Relaxed structures: LiTaO3

Shear strain was applied to LiTaO3 between [0001] and [1-100]. The strain is the decrease of the right angle between them, in hundredths of a radian. Indices refer to the conventional cell of the ordered crystal (R-3c). Only the atoms relaxed in the strained cells.

LiTaO3 (R-3c), unstable to distortion according to a learned potential, relaxed in HSE06 (our DFT code):
{"group": "R-3c", "cell": {"a": 5.173, "c": 13.685}, "sites": [["Li", "6a", 0, 0, 0.25], ["O", "18e", 0, 0.38, 0.75], ["Ta", "6b", 0, 0, 0]]}

LiTaO3 (R-3c), +2.25% shear strain between [0001] and [1-100], relaxed in HSE06 (our DFT code):
{"group": "C2/c", "cell": {"a": 8.961, "b": 5.173, "c": 5.396, "beta": 122.31}, "sites": [["Li", "4e", 0, 0.2458, 0.75], ["O", "4e", 0, 0.135, 0.25], ["O", "8f", 0.1916, 0.4363, 0.7562], ["Ta", "4d", 0.25, 0.25, 0.5]]}

LiTaO3 (R-3c), +2.25% shear strain between [0001] and [1-100], relaxed in PBEsol (Quantum ESPRESSO):
{"group": "C2/c", "cell": {"a": 8.979, "b": 5.184, "c": 5.395, "beta": 122.4}, "sites": [["Li", "4e", 0, 0.2453, 0.75], ["O", "4e", 0, 0.1348, 0.25], ["O", "8f", 0.1915, 0.4353, 0.7571], ["Ta", "4d", 0.25, 0.25, 0.5]]}

LiTaO3 (R-3c), +2.25% shear strain between [0001] and [1-100], relaxed in r2SCAN (our DFT code):
{"group": "C2/c", "cell": {"a": 8.975, "b": 5.181, "c": 5.399, "beta": 122.35}, "sites": [["Li", "4e", 0, 0.2457, 0.75], ["O", "4e", 0, 0.1342, 0.25], ["O", "8f", 0.1912, 0.4358, 0.7564], ["Ta", "4d", 0.25, 0.25, 0.5]]}

LiTaO3 (R-3c), +4.5% shear strain between [0001] and [1-100], relaxed in HSE06 (our DFT code):
{"group": "C2/c", "cell": {"a": 8.962, "b": 5.173, "c": 5.34, "beta": 121.4}, "sites": [["Li", "4e", 0, 0.2419, 0.75], ["O", "4e", 0, 0.1398, 0.25], ["O", "8f", 0.193, 0.4331, 0.762], ["Ta", "4d", 0.25, 0.25, 0.5]]}

LiTaO3 (R-3c), +4.5% shear strain between [0001] and [1-100], relaxed in PBEsol (Quantum ESPRESSO):
{"group": "C2/c", "cell": {"a": 8.981, "b": 5.184, "c": 5.339, "beta": 121.49}, "sites": [["Li", "4e", 0, 0.241, 0.75], ["O", "4e", 0, 0.1401, 0.25], ["O", "8f", 0.1933, 0.4316, 0.7638], ["Ta", "4d", 0.25, 0.25, 0.5]]}

LiTaO3 (R-3c), +4.5% shear strain between [0001] and [1-100], relaxed in r2SCAN (our DFT code):
{"group": "C2/c", "cell": {"a": 8.976, "b": 5.181, "c": 5.343, "beta": 121.44}, "sites": [["Li", "4e", 0, 0.2418, 0.75], ["O", "4e", 0, 0.1391, 0.25], ["O", "8f", 0.1928, 0.4324, 0.7624], ["Ta", "4d", 0.25, 0.25, 0.5]]}

LiTaO3 (R-3c), +6.75% shear strain between [0001] and [1-100], relaxed in HSE06 (our DFT code):
{"group": "C2/c", "cell": {"a": 8.965, "b": 5.173, "c": 5.284, "beta": 120.48}, "sites": [["Li", "4e", 0, 0.2385, 0.75], ["O", "4e", 0, 0.1441, 0.25], ["O", "8f", 0.1943, 0.4302, 0.7675], ["Ta", "4d", 0.25, 0.25, 0.5]]}

LiTaO3 (R-3c), +6.75% shear strain between [0001] and [1-100], relaxed in PBEsol (Quantum ESPRESSO):
{"group": "C2/c", "cell": {"a": 8.983, "b": 5.184, "c": 5.283, "beta": 120.58}, "sites": [["Li", "4e", 0, 0.2373, 0.75], ["O", "4e", 0, 0.1449, 0.25], ["O", "8f", 0.1947, 0.4285, 0.7698], ["Ta", "4d", 0.25, 0.25, 0.5]]}

LiTaO3 (R-3c), +6.75% shear strain between [0001] and [1-100], relaxed in r2SCAN (our DFT code):
{"group": "C2/c", "cell": {"a": 8.979, "b": 5.181, "c": 5.287, "beta": 120.53}, "sites": [["Li", "4e", 0, 0.2383, 0.75], ["O", "4e", 0, 0.1435, 0.25], ["O", "8f", 0.1941, 0.4295, 0.768], ["Ta", "4d", 0.25, 0.25, 0.5]]}
